Crystal record: KSrNbPO6 (F-43m)

KSrNbPO6 was derived from KSrNbBiO6 (F-43m) by replacing Bi by P.

r2SCAN: meta-GGA DFT (VASP), gave the structure
MACE-MPA-0: machine-learned potential, relaxed for itself

Computing times, on virtual CPUs of a shared AMD EPYC server
Method | k-points | One run
r2SCAN (VASP) | 7×7×7 | 2.6 min on 1 CPU
revTPSS (VASP) | 7×7×7 | 5.2 min on 1 CPU
MACE-MPA-0 | n/a | under 1 s on 1 CPU
One run is the wall time to compute the 10-atom cell from scratch, at fixed geometry with those k-points, plus any analysis of its bands, orbitals and charges, which differs between methods.

The formation energy's elemental references include orthorhombic P. The density of states is a broadened average over interpolated bands, and can be 20% or more from the value at the Fermi level itself.

data_KSrNbPO6
_symmetry_space_group_name_H-M 'F-43m'
_symmetry_Int_Tables_number 216
_cell_length_a 7.578
_cell_length_b 7.578
_cell_length_c 7.578
_cell_angle_alpha 90
_cell_angle_beta 90
_cell_angle_gamma 90
loop_
_atom_site_label
_atom_site_fract_x
_atom_site_fract_y
_atom_site_fract_z
O1 0 0 0.2279
K1 0.25 0.25 0.25
Sr1 0.25 0.25 0.75
Nb1 0 0 0.5
P1 0 0 0

Property | r2SCAN | MACE-MPA-0
Formation energy (eV/atom) | −2.502 | −2.345
Volume per atom (Å³) | 10.88 | 11.41
Bulk modulus (GPa) | n/a | 171
Density of states at E_F (states/eV per atom) | 0.41 | n/a

It has no band gap in r2SCAN, and the states at the Fermi level are mainly Nb d.

At 0 K, MACE-MPA-0 finds no imaginary vibration in a supercell of 80 atoms.